Relaxed structures: Ga8TeSe5S2

One point defect at a time was put into Ga8TeSe5S2: Ga vacancy (site 2 of 8); Ga vacancy (site 3 of 8); Te-on-Ga antisite (site 6 of 8). The perfect cell has 32 atoms. Its lattice was held, and the atoms relaxed.

A neutral Ga vacancy (site 3 of 8) in Ga8TeSe5S2 (P1), 32-atom cell, spin-polarized, relaxed in r2SCAN+D3(BJ):
31
Lattice="1.2573 3.7541 -6.3577 1.2581 -3.7609 -6.3616 -16.5363 1.8806 0.0332" pbc="T T T"
Se -0.254 -0.015 -11.167
Te -11.891 1.87 -10.152
Se -7.604 0.714 -9.789
S -3.969 -0.325 -9.703
Ga -13.504 0.003 -9.31
Ga -5.352 1.42 -8.969
Se -0.905 -1.894 -7.986
Se -0.904 1.868 -7.995
Se -9.227 -1.726 -7.147
S -12.946 0 -7.06
S -12.946 3.759 -7.064
Se -9.384 2.146 -6.967
Ga 0.028 -0.008 -6.713
Se -4.71 1.663 -6.599
Se -4.52 -1.972 -6.356
Ga -14.105 -1.882 -6.242
Ga -14.106 1.88 -6.247
Ga -8.464 0.222 -5.869
Ga -8.264 3.915 -5.853
Ga -6.059 -0.15 -5.578
Ga -5.865 3.616 -5.627
Se -1.515 -0.006 -4.804
Se -9.852 0.275 -3.906
Te -13.163 1.893 -3.798
Ga -0.588 -1.888 -3.524
Ga -0.598 1.87 -3.515
S -5.545 -0.329 -3.278
Ga -14.744 0.001 -2.959
Ga -8.87 2.038 -2.649
Ga -6.494 1.654 -2.355
Ga -1.224 -0.012 -0.353

A neutral Ga vacancy (site 3 of 8) in Ga8TeSe5S2 (P1), 32-atom cell, spin-polarized, relaxed in rVV10:
31
Lattice="1.2892 3.8456 -6.508 1.2896 -3.8462 -6.5082 -16.4549 1.9238 0.1316" pbc="T T T"
Se -0.238 -0.015 -11.423
Te -11.693 1.907 -10.287
Se -7.575 0.753 -9.97
S -3.846 -0.3 -9.878
Ga -13.34 -0.004 -9.423
Ga -5.258 1.484 -9.126
Se -0.912 -1.942 -8.169
Se -0.911 1.912 -8.183
Se -9.209 -1.765 -7.274
S -12.783 -0.001 -7.125
Se -9.323 2.198 -7.142
S -12.78 3.845 -7.13
Ga 0.038 -0.008 -6.87
Se -4.597 1.714 -6.699
Se -4.411 -2.005 -6.454
Ga -13.959 -1.93 -6.282
Ga -13.965 1.921 -6.291
Ga -8.468 0.242 -5.963
Ga -8.24 4.002 -5.944
Ga -6.001 -0.141 -5.659
Ga -5.786 3.714 -5.708
Se -1.536 -0.011 -4.911
Se -9.806 0.23 -3.914
Te -12.997 1.933 -3.791
Ga -0.583 -1.935 -3.6
Ga -0.597 1.909 -3.593
S -5.448 -0.321 -3.311
Ga -14.605 -0.005 -2.923
Ga -8.849 2.09 -2.68
Ga -6.423 1.707 -2.368
Ga -1.241 -0.017 -0.359

A neutral Te-on-Ga antisite (site 6 of 8) in Ga8TeSe5S2 (P1), 32-atom cell, spin-polarized, relaxed in r2SCAN+D3(BJ):
32
Lattice="1.2573 3.7541 -6.3577 1.2581 -3.7609 -6.3616 -16.5363 1.8806 0.0332" pbc="T T T"
Se -0.865 0.116 -10.579
Se -8.559 -0.014 -10.434
Te -11.802 1.853 -10.252
S -4.177 -0.009 -9.522
Ga -13.61 0.095 -9.421
Ga -7.679 1.888 -9.15
Ga -5.298 1.892 -8.686
Se -1.017 -1.905 -7.852
Se -0.777 1.995 -7.898
Se -9.23 1.872 -7.252
S -12.729 3.569 -7.275
Se -9.239 -1.885 -7.248
S -12.769 0.043 -7.21
Ga 0.024 -0.039 -6.727
Ga -13.565 -1.98 -6.453
Ga -14.088 1.835 -6.365
Se -4.568 -1.881 -6.32
Se -4.567 1.878 -6.322
Te 0.427 3.538 -6.193
Ga -8.286 -0.004 -5.981
Ga -8.283 3.749 -5.984
Ga -5.909 -0.003 -5.465
Ga -5.914 3.756 -5.462
Se -1.45 0.09 -4.773
Se -9.854 0.002 -4.095
Te -13.294 1.926 -3.878
Ga -0.64 -1.89 -3.568
Ga -0.772 2.038 -3.401
S -5.355 -0.003 -3.179
Ga -14.772 -0.073 -3.134
Ga -8.936 1.856 -2.78
Ga -6.556 1.856 -2.318

A neutral Te-on-Ga antisite (site 6 of 8) in Ga8TeSe5S2 (P1), 32-atom cell, spin-polarized, relaxed in rVV10 (doubtful):
32
Lattice="1.2892 3.8456 -6.508 1.2896 -3.8462 -6.5082 -16.4549 1.9238 0.1316" pbc="T T T"
Se -0.822 0.102 -10.78
Se -8.496 -0.005 -10.626
Te -11.652 1.904 -10.382
S -4.063 0.004 -9.701
Ga -13.437 0.073 -9.524
Ga -7.608 1.945 -9.31
Ga -5.186 1.95 -8.837
Se -1.002 -1.966 -8.082
Se -0.809 2.007 -8.14
Se -9.207 -1.92 -7.37
Se -9.204 1.923 -7.374
S -12.626 0.056 -7.259
S -12.604 3.718 -7.314
Ga 0.024 -0.056 -6.92
Ga -13.521 -1.973 -6.482
Se -4.43 -1.925 -6.414
Ga -13.966 1.907 -6.408
Se -4.431 1.933 -6.419
Te 0.333 3.559 -6.302
Ga -8.225 0.004 -6.077
Ga -8.233 3.844 -6.083
Ga -5.802 0.003 -5.546
Ga -5.822 3.852 -5.547
Se -1.488 0.064 -4.917
Se -9.827 0.007 -4.146
Te -13.11 1.979 -3.88
Ga -0.601 -1.915 -3.655
Ga -0.734 2.017 -3.499
S -5.249 0.002 -3.209
Ga -14.621 -0.039 -3.082
Ga -8.893 1.903 -2.795
Ga -6.469 1.902 -2.322
